Relaxed structures: C4S6

Hydrostatic pressure was applied to C4S6. The atoms and the lattice relaxed at each pressure.

C4S6 (P21/c), relaxed in r2SCAN+D3(BJ):
{"group": "P2_1/c", "cell": {"a": 7.546, "b": 10.437, "c": 9.893, "beta": 106.53}, "sites": [["C", "4e", 0.1235, 0.7171, 0.4492], ["C", "4e", 0.2134, 0.0196, 0.9231], ["C", "4e", 0.2816, 0.5099, 0.5642], ["C", "4e", 0.3839, 0.0825, 0.1599], ["S", "4e", 0.0512, 0.6341, 0.9218], ["S", "4e", 0.0952, 0.601, 0.3154], ["S", "4e", 0.2391, 0.6622, 0.6157], ["S", "4e", 0.2596, 0.17, 0.8698], ["S", "4e", 0.4117, 0.2228, 0.0734], ["S", "4e", 0.4722, 0.0625, 0.3327]]}

C4S6 (P21/c), relaxed in rVV10:
{"group": "P2_1/c", "cell": {"a": 7.543, "b": 10.455, "c": 9.885, "beta": 107.05}, "sites": [["C", "4e", 0.1231, 0.7199, 0.449], ["C", "4e", 0.2108, 0.0188, 0.922], ["C", "4e", 0.2818, 0.5103, 0.5643], ["C", "4e", 0.385, 0.0822, 0.1614], ["S", "4e", 0.0519, 0.6296, 0.9224], ["S", "4e", 0.0912, 0.6032, 0.3129], ["S", "4e", 0.2416, 0.6642, 0.6174], ["S", "4e", 0.254, 0.1707, 0.8666], ["S", "4e", 0.4115, 0.2246, 0.0756], ["S", "4e", 0.4758, 0.0609, 0.3364]]}

C4S6 (P21/c), relaxed in r2SCAN+D4:
{"group": "P2_1/c", "cell": {"a": 7.592, "b": 10.446, "c": 9.92, "beta": 106.54}, "sites": [["C", "4e", 0.1234, 0.7164, 0.4495], ["C", "4e", 0.214, 0.0198, 0.9236], ["C", "4e", 0.2816, 0.5097, 0.5642], ["C", "4e", 0.3836, 0.0825, 0.1595], ["S", "4e", 0.0506, 0.6353, 0.922], ["S", "4e", 0.0959, 0.6004, 0.3161], ["S", "4e", 0.2386, 0.6617, 0.6155], ["S", "4e", 0.2605, 0.1699, 0.8701], ["S", "4e", 0.4119, 0.2225, 0.0732], ["S", "4e", 0.4712, 0.0629, 0.3319]]}

C4S6 (P21/c), at 1.5 GPa, relaxed in r2SCAN+D3(BJ):
{"group": "P2_1/c", "cell": {"a": 7.198, "b": 10.299, "c": 9.629, "beta": 106.58}, "sites": [["C", "4e", 0.1233, 0.7215, 0.4462], ["C", "4e", 0.2088, 0.0189, 0.9187], ["C", "4e", 0.2818, 0.5108, 0.5634], ["C", "4e", 0.3865, 0.0834, 0.1618], ["S", "4e", 0.0538, 0.6261, 0.92], ["S", "4e", 0.089, 0.6045, 0.3084], ["S", "4e", 0.2426, 0.6656, 0.6169], ["S", "4e", 0.2527, 0.1723, 0.8642], ["S", "4e", 0.4108, 0.2266, 0.0742], ["S", "4e", 0.4797, 0.0607, 0.339]]}

C4S6 (P21/c), at 1.5 GPa, relaxed in rVV10:
{"group": "P2_1/c", "cell": {"a": 7.228, "b": 10.349, "c": 9.655, "beta": 106.65}, "sites": [["C", "4e", 0.125, 0.7236, 0.4469], ["C", "4e", 0.2076, 0.0181, 0.9187], ["C", "4e", 0.2822, 0.5111, 0.5638], ["C", "4e", 0.3861, 0.0832, 0.1629], ["S", "4e", 0.0568, 0.623, 0.9211], ["S", "4e", 0.0878, 0.6062, 0.3077], ["S", "4e", 0.2456, 0.6671, 0.6185], ["S", "4e", 0.2482, 0.1723, 0.8623], ["S", "4e", 0.4085, 0.2282, 0.076], ["S", "4e", 0.481, 0.0596, 0.341]]}

C4S6 (P21/c), at 1.5 GPa, relaxed in r2SCAN+D4:
{"group": "P2_1/c", "cell": {"a": 7.228, "b": 10.305, "c": 9.647, "beta": 106.63}, "sites": [["C", "4e", 0.123, 0.721, 0.4464], ["C", "4e", 0.2093, 0.019, 0.9191], ["C", "4e", 0.2818, 0.5107, 0.5635], ["C", "4e", 0.3864, 0.0834, 0.1617], ["S", "4e", 0.0533, 0.6269, 0.9201], ["S", "4e", 0.0893, 0.604, 0.3089], ["S", "4e", 0.2421, 0.6652, 0.6168], ["S", "4e", 0.2534, 0.1722, 0.8646], ["S", "4e", 0.4114, 0.2263, 0.0742], ["S", "4e", 0.4791, 0.061, 0.3386]]}

C4S6 (P21/c), at 3 GPa, relaxed in r2SCAN+D3(BJ):
{"group": "P2_1/c", "cell": {"a": 6.988, "b": 10.214, "c": 9.463, "beta": 106.48}, "sites": [["C", "4e", 0.1227, 0.7234, 0.4446], ["C", "4e", 0.2065, 0.0187, 0.916], ["C", "4e", 0.2823, 0.511, 0.563], ["C", "4e", 0.3883, 0.0844, 0.1629], ["S", "4e", 0.0542, 0.6223, 0.9191], ["S", "4e", 0.0853, 0.606, 0.3043], ["S", "4e", 0.2445, 0.667, 0.6179], ["S", "4e", 0.2493, 0.1736, 0.8605], ["S", "4e", 0.4106, 0.2292, 0.0744], ["S", "4e", 0.4846, 0.06, 0.3426]]}

C4S6 (P21/c), at 3 GPa, relaxed in rVV10:
{"group": "P2_1/c", "cell": {"a": 7.025, "b": 10.273, "c": 9.508, "beta": 106.43}, "sites": [["C", "4e", 0.1248, 0.725, 0.4457], ["C", "4e", 0.206, 0.0181, 0.9165], ["C", "4e", 0.2827, 0.5111, 0.5635], ["C", "4e", 0.3877, 0.0843, 0.1637], ["S", "4e", 0.0577, 0.6199, 0.9204], ["S", "4e", 0.085, 0.6073, 0.3043], ["S", "4e", 0.246, 0.1736, 0.8593], ["S", "4e", 0.2472, 0.6681, 0.6193], ["S", "4e", 0.4083, 0.2308, 0.0763], ["S", "4e", 0.4851, 0.059, 0.3439]]}

C4S6 (P21/c), at 3 GPa, relaxed in r2SCAN+D4:
{"group": "P2_1/c", "cell": {"a": 7.01, "b": 10.218, "c": 9.479, "beta": 106.54}, "sites": [["C", "4e", 0.122, 0.7229, 0.4447], ["C", "4e", 0.2069, 0.0189, 0.9164], ["C", "4e", 0.2823, 0.5109, 0.5631], ["C", "4e", 0.3885, 0.0843, 0.1629], ["S", "4e", 0.0532, 0.623, 0.9191], ["S", "4e", 0.0853, 0.6056, 0.3046], ["S", "4e", 0.2438, 0.6667, 0.6177], ["S", "4e", 0.2501, 0.1736, 0.8609], ["S", "4e", 0.4115, 0.2288, 0.0745], ["S", "4e", 0.4845, 0.0601, 0.3423]]}

C4S6 (P21/c), at 6 GPa, relaxed in r2SCAN+D3(BJ):
{"group": "P2_1/c", "cell": {"a": 6.711, "b": 10.092, "c": 9.238, "beta": 106.2}, "sites": [["C", "4e", 0.1213, 0.7251, 0.443], ["C", "4e", 0.2041, 0.0187, 0.9127], ["C", "4e", 0.2832, 0.511, 0.5627], ["C", "4e", 0.3913, 0.086, 0.1643], ["S", "4e", 0.0531, 0.6181, 0.918], ["S", "4e", 0.0804, 0.6076, 0.2992], ["S", "4e", 0.246, 0.1752, 0.8555], ["S", "4e", 0.2465, 0.6686, 0.6196], ["S", "4e", 0.411, 0.2328, 0.0747], ["S", "4e", 0.492, 0.0593, 0.3473]]}

C4S6 (P21/c), at 6 GPa, relaxed in rVV10:
{"group": "P2_1/c", "cell": {"a": 6.757, "b": 10.158, "c": 9.297, "beta": 105.9}, "sites": [["C", "4e", 0.1254, 0.7269, 0.4443], ["C", "4e", 0.2041, 0.0181, 0.9137], ["C", "4e", 0.2834, 0.5111, 0.5632], ["C", "4e", 0.3893, 0.0859, 0.1647], ["S", "4e", 0.0593, 0.6156, 0.9194], ["S", "4e", 0.0819, 0.6089, 0.3], ["S", "4e", 0.243, 0.1751, 0.8552], ["S", "4e", 0.2499, 0.6696, 0.6209], ["S", "4e", 0.4066, 0.2346, 0.0763], ["S", "4e", 0.4908, 0.0584, 0.3476]]}

C4S6 (P21/c), at 6 GPa, relaxed in r2SCAN+D4:
{"group": "P2_1/c", "cell": {"a": 6.727, "b": 10.096, "c": 9.251, "beta": 106.26}, "sites": [["C", "4e", 0.1206, 0.7248, 0.4429], ["C", "4e", 0.2044, 0.0188, 0.9131], ["C", "4e", 0.2831, 0.511, 0.5628], ["C", "4e", 0.3915, 0.0858, 0.1642], ["S", "4e", 0.0521, 0.6186, 0.9179], ["S", "4e", 0.0803, 0.6072, 0.2993], ["S", "4e", 0.2458, 0.6684, 0.6193], ["S", "4e", 0.2467, 0.1752, 0.8559], ["S", "4e", 0.4119, 0.2325, 0.0748], ["S", "4e", 0.492, 0.0593, 0.3471]]}
